Relaxed structures: Ba2TiNbS6

In Ba2TiNbS6, every Nb atom was replaced by V or Sb. Each began in the structure of Ba2TiNbS6, and the atoms and the lattice relaxed within its symmetry.

Ba2TiVS6 (P-3m1), unstable to distortion according to a learned potential, relaxed in LDA (VASP):
{"group": "P-3m1", "cell": {"a": 6.598, "c": 5.516}, "sites": [["Ba", "2d", "1/3", "2/3", 0.7494], ["S", "6i", 0.1684, 0.3368, 0.2571], ["Ti", "1a", 0, 0, 0], ["V", "1b", 0, 0, 0.5]]}
